Relaxed structures: Al5P2AsSb2

In Al5P2AsSb2, every Al atom was replaced by B or Ga. Each began in the structure of Al5P2AsSb2, and the atoms and the lattice relaxed within its symmetry.

Al5P2AsSb2 (R3m), relaxed in r2SCAN (VASP):
{"group": "R3m", "cell": {"a": 4.095, "c": 100.717}, "sites": [["Al", "3a", 0, 0, 0.0031], ["Al", "3a", 0, 0, 0.1008], ["Al", "3a", 0, 0, 0.194], ["Al", "3a", 0, 0, 0.3042], ["Al", "3a", 0, 0, 0.4037], ["Al", "3a", 0, 0, 0.497], ["Al", "3a", 0, 0, 0.6008], ["Al", "3a", 0, 0, 0.7002], ["Al", "3a", 0, 0, 0.798], ["Al", "3a", 0, 0, 0.8974], ["As", "3a", 0, 0, 0.4725], ["As", "3a", 0, 0, 0.9787], ["P", "3a", 0, 0, 0.0772], ["P", "3a", 0, 0, 0.1705], ["P", "3a", 0, 0, 0.6767], ["P", "3a", 0, 0, 0.7745], ["Sb", "3a", 0, 0, 0.2778], ["Sb", "3a", 0, 0, 0.3773], ["Sb", "3a", 0, 0, 0.5744], ["Sb", "3a", 0, 0, 0.8711]]}

Al5P2AsSb2 (R3m), relaxed in PBEsol (VASP):
{"group": "R3m", "cell": {"a": 4.091, "c": 100.587}, "sites": [["Al", "3a", 0, 0, 0.0032], ["Al", "3a", 0, 0, 0.1008], ["Al", "3a", 0, 0, 0.194], ["Al", "3a", 0, 0, 0.3043], ["Al", "3a", 0, 0, 0.4037], ["Al", "3a", 0, 0, 0.4969], ["Al", "3a", 0, 0, 0.6008], ["Al", "3a", 0, 0, 0.7002], ["Al", "3a", 0, 0, 0.798], ["Al", "3a", 0, 0, 0.8974], ["As", "3a", 0, 0, 0.4725], ["As", "3a", 0, 0, 0.9787], ["P", "3a", 0, 0, 0.0772], ["P", "3a", 0, 0, 0.1704], ["P", "3a", 0, 0, 0.6767], ["P", "3a", 0, 0, 0.7744], ["Sb", "3a", 0, 0, 0.2779], ["Sb", "3a", 0, 0, 0.3774], ["Sb", "3a", 0, 0, 0.5745], ["Sb", "3a", 0, 0, 0.8711]]}

B5P2AsSb2 (R3m), relaxed in r2SCAN (VASP):
{"group": "R3m", "cell": {"a": 3.457, "c": 84.791}, "sites": [["As", "3a", 0, 0, 0.4727], ["As", "3a", 0, 0, 0.9787], ["B", "3a", 0, 0, 0.0033], ["B", "3a", 0, 0, 0.1009], ["B", "3a", 0, 0, 0.1939], ["B", "3a", 0, 0, 0.3041], ["B", "3a", 0, 0, 0.4039], ["B", "3a", 0, 0, 0.4972], ["B", "3a", 0, 0, 0.6005], ["B", "3a", 0, 0, 0.7], ["B", "3a", 0, 0, 0.7979], ["B", "3a", 0, 0, 0.8972], ["P", "3a", 0, 0, 0.0777], ["P", "3a", 0, 0, 0.1712], ["P", "3a", 0, 0, 0.6772], ["P", "3a", 0, 0, 0.7749], ["Sb", "3a", 0, 0, 0.2772], ["Sb", "3a", 0, 0, 0.3768], ["Sb", "3a", 0, 0, 0.5739], ["Sb", "3a", 0, 0, 0.8708]]}

B5P2AsSb2 (R3m), relaxed in PBEsol (VASP):
{"group": "R3m", "cell": {"a": 3.445, "c": 84.553}, "sites": [["As", "3a", 0, 0, 0.4726], ["As", "3a", 0, 0, 0.9788], ["B", "3a", 0, 0, 0.0034], ["B", "3a", 0, 0, 0.1009], ["B", "3a", 0, 0, 0.1938], ["B", "3a", 0, 0, 0.3042], ["B", "3a", 0, 0, 0.404], ["B", "3a", 0, 0, 0.4972], ["B", "3a", 0, 0, 0.6005], ["B", "3a", 0, 0, 0.7], ["B", "3a", 0, 0, 0.7979], ["B", "3a", 0, 0, 0.8972], ["P", "3a", 0, 0, 0.0777], ["P", "3a", 0, 0, 0.171], ["P", "3a", 0, 0, 0.6772], ["P", "3a", 0, 0, 0.7748], ["Sb", "3a", 0, 0, 0.2773], ["Sb", "3a", 0, 0, 0.377], ["Sb", "3a", 0, 0, 0.574], ["Sb", "3a", 0, 0, 0.8707]]}

Ga5P2AsSb2 (R3m), relaxed in r2SCAN (VASP):
{"group": "R3m", "cell": {"a": 4.084, "c": 100.119}, "sites": [["As", "3a", 0, 0, 0.4727], ["As", "3a", 0, 0, 0.9785], ["Ga", "3a", 0, 0, 0.0031], ["Ga", "3a", 0, 0, 0.1007], ["Ga", "3a", 0, 0, 0.1944], ["Ga", "3a", 0, 0, 0.304], ["Ga", "3a", 0, 0, 0.4035], ["Ga", "3a", 0, 0, 0.4972], ["Ga", "3a", 0, 0, 0.6007], ["Ga", "3a", 0, 0, 0.7003], ["Ga", "3a", 0, 0, 0.7981], ["Ga", "3a", 0, 0, 0.8975], ["P", "3a", 0, 0, 0.0771], ["P", "3a", 0, 0, 0.1709], ["P", "3a", 0, 0, 0.6768], ["P", "3a", 0, 0, 0.7745], ["Sb", "3a", 0, 0, 0.2774], ["Sb", "3a", 0, 0, 0.377], ["Sb", "3a", 0, 0, 0.5744], ["Sb", "3a", 0, 0, 0.8713]]}

Ga5P2AsSb2 (R3m), relaxed in PBEsol (VASP):
{"group": "R3m", "cell": {"a": 4.075, "c": 99.811}, "sites": [["As", "3a", 0, 0, 0.0214], ["As", "3a", 0, 0, 0.5274], ["Ga", "3a", 0, 0, 0.1026], ["Ga", "3a", 0, 0, 0.202], ["Ga", "3a", 0, 0, 0.2998], ["Ga", "3a", 0, 0, 0.3993], ["Ga", "3a", 0, 0, 0.5029], ["Ga", "3a", 0, 0, 0.5963], ["Ga", "3a", 0, 0, 0.6959], ["Ga", "3a", 0, 0, 0.8058], ["Ga", "3a", 0, 0, 0.8991], ["Ga", "3a", 0, 0, 0.9967], ["P", "3a", 0, 0, 0.2256], ["P", "3a", 0, 0, 0.3233], ["P", "3a", 0, 0, 0.8293], ["P", "3a", 0, 0, 0.9229], ["Sb", "3a", 0, 0, 0.1288], ["Sb", "3a", 0, 0, 0.4256], ["Sb", "3a", 0, 0, 0.6228], ["Sb", "3a", 0, 0, 0.7225]]}

Ga5P2AsSb2 (R3m), held on the lattice of Al5P2AsSb2, relaxed in r2SCAN (VASP):
{"group": "R3m", "cell": {"a": 4.095, "c": 100.719}, "sites": [["As", "3a", 0, 0, 0.4727], ["As", "3a", 0, 0, 0.9785], ["Ga", "3a", 0, 0, 0.0031], ["Ga", "3a", 0, 0, 0.1007], ["Ga", "3a", 0, 0, 0.1944], ["Ga", "3a", 0, 0, 0.3039], ["Ga", "3a", 0, 0, 0.4035], ["Ga", "3a", 0, 0, 0.4971], ["Ga", "3a", 0, 0, 0.6006], ["Ga", "3a", 0, 0, 0.7003], ["Ga", "3a", 0, 0, 0.7981], ["Ga", "3a", 0, 0, 0.8975], ["P", "3a", 0, 0, 0.0771], ["P", "3a", 0, 0, 0.171], ["P", "3a", 0, 0, 0.6768], ["P", "3a", 0, 0, 0.7745], ["Sb", "3a", 0, 0, 0.2774], ["Sb", "3a", 0, 0, 0.377], ["Sb", "3a", 0, 0, 0.5743], ["Sb", "3a", 0, 0, 0.8713]]}

Ga5P2AsSb2 (R3m), held on the lattice of Al5P2AsSb2, relaxed in PBEsol (VASP):
{"group": "R3m", "cell": {"a": 4.091, "c": 100.588}, "sites": [["As", "3a", 0, 0, 0.4726], ["As", "3a", 0, 0, 0.9785], ["Ga", "3a", 0, 0, 0.0032], ["Ga", "3a", 0, 0, 0.1009], ["Ga", "3a", 0, 0, 0.1942], ["Ga", "3a", 0, 0, 0.304], ["Ga", "3a", 0, 0, 0.4037], ["Ga", "3a", 0, 0, 0.4971], ["Ga", "3a", 0, 0, 0.6006], ["Ga", "3a", 0, 0, 0.7002], ["Ga", "3a", 0, 0, 0.798], ["Ga", "3a", 0, 0, 0.8974], ["P", "3a", 0, 0, 0.0772], ["P", "3a", 0, 0, 0.1708], ["P", "3a", 0, 0, 0.6767], ["P", "3a", 0, 0, 0.7745], ["Sb", "3a", 0, 0, 0.2775], ["Sb", "3a", 0, 0, 0.3772], ["Sb", "3a", 0, 0, 0.5744], ["Sb", "3a", 0, 0, 0.8712]]}
